Relaxed structures from a DFT study of La on Zr's site in Pb2ZrTiO6 (R3m)

They can include metastable forms and reference structures, such as a clean host or a free molecule. Learned potentials proposed many of the starting structures, and made any amorphous part.

A periodic cell (1 La, 36 O, 12 Pb, 6 Ti and 5 Zr atoms, charge +1), relaxed in DD-RSH-CAM:
60
Lattice="5.7339 -6.621 -4.7477 -2.867 8.2762 -4.7477 5.7339 6.621 4.7477" pbc="T T T"
O 4.107 1.886 -7.538
O 1.666 2.652 -7.544
Ti 2.852 1.731 -6.157
O 7.06 5.631 -5.373
O 4.197 5.997 -5.35
O 5.83 -1.657 -5.291
O 4.066 0.579 -5.269
O 1.38 5.679 -5.325
O 3.059 3.241 -5.153
Pb 2.913 -1.647 -4.812
Pb 5.694 3.401 -4.711
Pb 8.544 8.149 -4.708
Zr 5.675 0.059 -3.897
Zr 8.539 4.835 -3.915
Zr 2.818 5.044 -3.884
O 4.688 4.745 -2.962
O 4.298 -1.107 -2.907
O 5.422 1.849 -2.929
O 7.175 3.778 -2.921
O 7.787 6.552 -2.919
O 4.74 8.355 -2.94
O 7.214 -0.613 -2.848
O 1.41 4.047 -2.847
O -1.331 4.336 -2.825
O 2.607 6.712 -2.84
O 2.136 9.265 -2.841
Pb 5.715 -3.067 -2.48
Pb 8.664 1.48 -2.466
Pb 2.864 1.685 -2.368
Pb -0.043 6.369 -2.441
Pb 5.741 6.581 -2.232
Ti 2.846 -1.677 -1.497
Ti 8.628 -1.693 -1.527
Ti -0.01 3.273 -1.472
Ti 5.833 3.265 -1.482
Ti 2.822 8.199 -1.482
O 3.009 -0.071 -0.71
O 4.241 2.771 -0.732
O 8.763 0.03 -0.627
O 1.29 2.399 -0.618
O 5.977 5.02 -0.649
O 4.269 7.2 -0.629
O 6.97 7.598 -0.6
O 7.024 2.334 -0.483
O 9.977 2.587 -0.529
O 1.367 7.624 -0.547
O 3.154 9.877 -0.531
O 4.226 12.554 -0.486
Pb 5.971 -0.08 -0.057
Pb 2.839 4.952 -0.044
Pb 5.732 9.911 -0.043
Zr 8.751 1.608 0.881
Zr 5.755 6.624 0.929
La 2.923 1.547 1.042
O 2.627 3.641 1.883
O 4.243 5.726 1.861
O 7.295 5.766 1.864
O 5.56 8.413 1.853
O 8.353 3.261 1.956
Pb 5.889 3.338 2.295

A periodic cell (36 O, 12 Pb, 6 Ti and 6 Zr atoms), relaxed in HSE06:
60
Lattice="5.7339 -6.621 -4.7477 -2.867 8.2762 -4.7477 5.7339 6.621 4.7477" pbc="T T T"
O 4.157 2.459 -7.61
Ti 2.902 1.641 -6.228
O 5.757 -1.654 -5.322
O 4.242 0.847 -5.276
O 2.785 3.313 -5.326
O 1.387 5.796 -5.31
O 4.281 5.79 -5.323
O 7.131 5.813 -5.31
Pb 0.096 3.309 -4.752
Pb 5.839 3.258 -4.755
Pb 8.558 8.26 -4.741
Zr 5.696 -0.024 -3.88
Zr 2.926 4.951 -3.864
Zr 8.647 4.941 -3.85
O 4.205 -0.891 -2.858
O 7.254 -0.833 -2.884
O 5.798 1.741 -2.878
O 1.341 4.143 -2.895
O 7.063 4.129 -2.883
O 2.78 6.71 -2.865
O 8.517 6.711 -2.865
O 7.188 9.035 -2.876
O 1.474 9.059 -2.882
O 4.17 9.055 -2.866
O 4.364 4.04 -2.849
Pb 0.191 6.522 -2.452
Pb 5.698 -3.346 -2.412
Pb 8.455 1.548 -2.439
Pb 2.812 1.669 -2.399
Pb 5.898 6.61 -2.439
Ti 2.859 -1.658 -1.475
Ti 8.594 -1.678 -1.48
Ti -0.051 3.272 -1.472
Ti 5.706 3.312 -1.476
Ti 2.898 8.266 -1.475
O 2.835 -0.005 -0.57
O 8.572 -0.004 -0.58
O 1.429 2.491 -0.582
O 4.313 2.459 -0.566
O 7.147 2.482 -0.576
O 5.74 4.953 -0.564
O 7.145 7.446 -0.578
O 1.412 7.47 -0.573
O 2.797 9.936 -0.564
O 4.276 12.415 -0.569
O 10.057 2.484 -0.525
O 4.249 7.462 -0.538
Pb 5.678 0.023 0.01
Pb 8.553 4.946 0.012
Pb 2.83 4.957 0.006
Zr 2.836 1.646 0.895
Zr 8.567 1.641 0.887
Zr 5.713 6.625 0.889
O 2.834 3.413 1.87
O 8.562 3.398 1.878
O 4.209 5.742 1.884
O 7.228 5.739 1.866
O 5.78 8.382 1.881
O 4.387 10.705 1.906
Pb 5.73 3.315 2.342

A periodic cell (36 O, 12 Pb, 6 Ti and 6 Zr atoms), relaxed in DD-RSH-CAM:
60
Lattice="5.7339 -6.621 -4.7477 -2.867 8.2762 -4.7477 5.7339 6.621 4.7477" pbc="T T T"
O 4.197 2.443 -7.63
Pb 2.712 4.863 -7.17
Ti 2.881 1.629 -6.241
O 2.839 3.301 -5.352
O 5.724 -1.651 -5.345
O 4.273 0.831 -5.326
O 1.418 5.795 -5.346
O 4.326 5.798 -5.31
O 7.169 5.808 -5.344
Pb 2.884 -1.666 -4.724
Pb 5.722 3.284 -4.731
Pb 2.804 8.273 -4.732
Pb 8.558 8.264 -4.738
Zr 5.745 -0.027 -3.863
Zr 2.863 4.967 -3.877
Zr 8.574 4.957 -3.862
O 4.215 -0.865 -2.892
O 7.284 -0.843 -2.878
O 5.735 1.741 -2.9
O 4.345 4.045 -2.894
O 1.336 4.108 -2.901
O 7.053 4.097 -2.889
O 2.833 6.715 -2.892
O 8.584 6.728 -2.896
O 4.218 9.031 -2.886
O 1.519 9.076 -2.892
O 7.236 9.077 -2.906
Pb 8.582 1.567 -2.411
Pb 2.935 1.707 -2.393
Pb 0.002 6.533 -2.407
Pb 5.711 6.672 -2.383
Ti 8.554 -1.689 -1.49
Ti 2.841 -1.642 -1.486
Ti -0.008 3.279 -1.491
Ti 5.748 3.324 -1.493
Ti 2.842 8.279 -1.491
O 2.884 -0.005 -0.576
O 8.616 0.004 -0.605
O 1.43 2.495 -0.586
O 4.308 2.481 -0.594
O 7.154 2.489 -0.594
O 10.058 2.487 -0.588
O 5.71 4.958 -0.592
O 7.157 7.447 -0.61
O 1.432 7.46 -0.586
O 4.28 7.45 -0.594
O 2.844 9.933 -0.586
O 4.307 12.427 -0.589
Pb 2.908 4.97 0.017
Pb 5.709 9.959 0.02
Zr 8.555 1.645 0.864
Zr 2.836 1.65 0.89
Zr 5.754 6.631 0.884
O 8.656 3.402 1.845
O 4.24 5.764 1.846
O 2.906 3.419 1.862
O 7.254 5.73 1.858
O 5.72 8.392 1.857
O 4.383 10.75 1.853
Pb 5.661 3.333 2.355

A periodic cell (1 La, 36 O, 12 Pb, 6 Ti and 5 Zr atoms, charge +3), relaxed in HSE06:
60
Lattice="5.7339 -6.621 -4.7477 -2.867 8.2762 -4.7477 5.7339 6.621 4.7477" pbc="T T T"
O 3.891 2.41 -7.446
Pb 2.869 4.734 -7.202
Ti 2.881 1.591 -6.116
O 5.881 -1.629 -5.328
O 1.305 5.65 -5.304
O 7.102 5.787 -5.257
O 2.785 3.295 -5.155
O 4.212 5.966 -5.179
O 4.122 0.735 -5.125
Pb 5.838 3.104 -4.8
Pb 0.177 3.317 -4.817
Zr 5.716 -0.063 -3.874
Zr 2.938 4.905 -3.796
Zr 8.642 4.984 -3.829
La 0.03 9.698 -3.704
O 7.082 3.984 -3.013
O 4.342 -1.165 -2.862
O 1.664 -0.692 -2.94
O 7.396 -0.674 -2.882
O 5.716 1.716 -2.894
O 1.299 4.179 -2.867
O 2.547 6.804 -2.884
O 4.171 8.806 -2.913
O 7.031 9.069 -2.846
O 8.262 -3.125 -2.722
O 8.375 6.635 -2.735
O 4.329 4.089 -2.635
Pb 2.673 1.517 -2.497
Pb 8.443 1.534 -2.515
Pb 0.145 6.271 -2.501
Pb 5.922 6.756 -2.515
Ti 5.885 3.461 -1.608
Ti 8.553 -1.762 -1.471
Ti 2.986 -1.666 -1.547
Ti 2.99 8.146 -1.472
Ti -0.051 3.201 -1.447
O 2.748 10.046 -0.922
O 3.051 -0.079 -0.693
O 7.247 2.459 -0.743
O 1.314 7.691 -0.653
O 8.645 0.024 -0.611
O 1.467 2.527 -0.575
O 6.067 5.014 -0.634
O 4.162 12.541 -0.56
O 7.002 7.59 -0.528
O 10.112 2.533 -0.366
O 4.161 7.363 -0.415
Pb 5.919 -0.237 -0.236
O 4.549 2.763 -0.205
Pb 8.58 4.938 -0.104
Pb 11.21 0.056 0.028
Pb 2.727 4.732 -0.034
Zr 8.413 1.641 0.853
Zr 5.762 6.612 0.853
O 5.177 2.266 0.953
O 8.011 3.378 1.893
O 4.588 5.259 1.899
O 4.358 10.742 1.946
O 5.775 8.332 1.97
Pb 5.847 3.6 2.534

A periodic cell (1 La, 36 O, 12 Pb, 6 Ti and 5 Zr atoms, charge -1), relaxed in HSE06:
60
Lattice="5.7339 -6.621 -4.7477 -2.867 8.2762 -4.7477 5.7339 6.621 4.7477" pbc="T T T"
O 3.881 2.524 -7.552
Ti 2.898 1.631 -6.226
O 5.63 -1.64 -5.332
O 4.325 0.923 -5.278
O 2.671 3.309 -5.308
O 4.345 5.747 -5.315
O 1.479 5.888 -5.325
O 7.245 5.943 -5.298
Pb 0.025 3.329 -4.791
Pb 5.79 3.288 -4.718
Pb 2.948 8.183 -4.729
Pb 8.465 8.254 -4.728
Zr 5.726 -0.021 -3.879
Zr 2.907 4.936 -3.888
Zr 8.622 4.975 -3.869
O 5.925 1.76 -2.952
O 4.158 -0.831 -2.907
O 4.356 3.946 -2.935
O 7.037 4.178 -2.921
O 1.274 4.285 -2.909
O 3.091 6.634 -2.87
O 7.067 8.896 -2.865
O 4.181 9.132 -2.856
O 7.2 -0.875 -2.837
O 8.67 6.685 -2.841
O 1.605 8.717 -2.796
Pb 8.542 1.591 -2.453
Pb 5.621 -3.348 -2.419
Pb 2.865 1.689 -2.438
Pb 0.121 6.481 -2.425
Pb 5.74 6.679 -2.437
Ti 2.885 -1.664 -1.53
Ti 8.59 -1.668 -1.5
Ti -0.038 3.3 -1.512
Ti 5.759 3.332 -1.507
Ti 2.873 8.307 -1.48
O 2.714 -0.061 -0.736
O 4.44 2.375 -0.726
O 1.467 2.654 -0.73
O 8.503 0.051 -0.573
O 7.234 2.597 -0.582
O 5.632 4.945 -0.568
O 7.212 7.327 -0.552
O 4.382 7.488 -0.578
O 4.345 12.3 -0.599
O 10.119 2.404 -0.54
O 1.537 7.278 -0.548
O 2.775 9.887 -0.521
Pb 8.573 4.989 -0.057
Pb 2.89 5.096 -0.02
La 2.873 1.648 0.948
Zr 8.563 1.653 0.86
Zr 5.741 6.665 0.85
O 7.146 5.542 1.82
O 5.868 8.418 1.83
O 8.741 3.385 1.87
O 3.045 3.661 1.928
O 4.185 5.964 1.899
O 4.343 10.656 1.873
Pb 5.799 3.481 2.322

A periodic cell (1 La, 36 O, 12 Pb, 6 Ti and 5 Zr atoms, charge +3), relaxed in DD-RSH-CAM:
60
Lattice="5.7339 -6.621 -4.7477 -2.867 8.2762 -4.7477 5.7339 6.621 4.7477" pbc="T T T"
O 3.884 2.419 -7.436
Pb 2.849 4.739 -7.163
Ti 2.896 1.592 -6.111
O 5.871 -1.633 -5.326
O 1.295 5.65 -5.322
O 7.102 5.781 -5.271
O 2.781 3.293 -5.16
O 4.201 5.953 -5.185
O 4.133 0.741 -5.128
Pb 5.875 3.08 -4.792
Pb 0.184 3.329 -4.791
Pb 8.311 8.341 -4.693
Zr 5.714 -0.071 -3.86
Zr 2.957 4.878 -3.779
Zr 8.647 4.996 -3.824
O 1.683 -0.672 -2.956
O 7.097 3.983 -3.008
O 4.32 -1.153 -2.87
O 7.384 -0.688 -2.869
O 5.731 1.717 -2.911
O 1.301 4.193 -2.868
O 2.581 6.786 -2.875
O 4.156 8.818 -2.923
O 7.017 9.088 -2.864
O 8.276 -3.107 -2.726
O 8.373 6.65 -2.749
O 4.353 4.088 -2.646
Pb 2.666 1.495 -2.494
Pb 8.444 1.53 -2.478
Pb 0.168 6.263 -2.473
Pb 5.935 6.753 -2.486
Ti 2.968 -1.67 -1.553
Ti 5.891 3.465 -1.608
Ti 8.537 -1.772 -1.457
Ti -0.05 3.2 -1.452
Ti 3.002 8.142 -1.475
O 2.745 10.037 -0.936
O 3.031 -0.087 -0.698
O 7.234 2.449 -0.749
O 8.63 0.009 -0.606
O 1.453 2.535 -0.579
O 6.074 5.013 -0.643
O 1.346 7.671 -0.646
O 4.152 12.532 -0.586
O 7.022 7.58 -0.541
O 10.096 2.519 -0.41
O 4.189 7.373 -0.434
Pb 5.909 -0.255 -0.211
O 4.547 2.781 -0.212
Pb 8.582 4.945 -0.096
Pb 2.738 4.745 -0.002
Zr 8.391 1.651 0.858
O 5.148 2.275 0.949
Zr 5.776 6.616 0.851
La 2.87 1.439 1.026
O 7.987 3.391 1.877
O 4.612 5.259 1.889
O 4.375 10.759 1.929
O 5.788 8.343 1.953
Pb 5.815 3.586 2.545

A periodic cell (1 La, 36 O, 12 Pb, 6 Ti and 5 Zr atoms, net moment 1 μB), relaxed in DD-RSH-CAM:
60
Lattice="5.7339 -6.621 -4.7477 -2.867 8.2762 -4.7477 5.7339 6.621 4.7477" pbc="T T T"
O 3.811 2.593 -7.566
Ti 2.894 1.637 -6.22
O 5.67 -1.649 -5.301
O 4.305 0.919 -5.295
O 2.692 3.289 -5.285
O 4.295 5.776 -5.339
O 1.453 5.901 -5.258
O 7.179 5.923 -5.276
Pb 5.818 3.314 -4.704
Pb 0.036 3.352 -4.749
Pb 3.061 8.144 -4.736
Pb 8.544 8.23 -4.712
Zr 5.682 -0.001 -3.892
Zr 2.936 4.891 -3.914
Zr 8.616 4.979 -3.869
O 4.371 3.916 -2.965
O 4.15 -0.857 -2.886
O 5.928 1.778 -2.941
O 7.024 4.21 -2.927
O 1.335 4.301 -2.869
O 3.406 6.633 -2.863
O 8.737 6.703 -2.864
O 6.965 8.72 -2.862
O 7.162 -0.808 -2.844
O 1.652 8.551 -2.792
O 4.164 9.208 -2.849
Pb 8.414 1.516 -2.457
Pb 5.897 -3.261 -2.441
Pb 2.824 1.714 -2.371
Pb 0.013 6.36 -2.434
Pb 5.683 6.762 -2.285
Ti 2.951 -1.663 -1.513
Ti 8.651 -1.672 -1.499
Ti -0.066 3.259 -1.471
Ti 5.737 3.346 -1.529
Ti 2.859 8.311 -1.439
O 2.675 -0.071 -0.717
O 4.39 2.465 -0.716
O 1.424 2.611 -0.675
O 5.638 5.022 -0.656
O 8.422 0.052 -0.586
O 7.19 2.607 -0.581
O 7.192 7.318 -0.564
O 4.434 7.558 -0.567
O 4.323 12.31 -0.606
O 10.107 2.42 -0.484
O 1.585 7.279 -0.499
O 2.767 9.888 -0.505
Pb 2.775 5.035 -0.009
Pb 8.523 4.996 -0.036
Zr 8.57 1.664 0.855
Zr 5.7 6.67 0.908
La 2.97 1.576 0.998
O 7.124 5.57 1.802
O 8.584 3.389 1.885
O 2.763 3.625 1.948
O 4.143 5.888 1.902
O 5.83 8.429 1.866
O 4.396 10.742 1.888
Pb 6.016 3.425 2.3
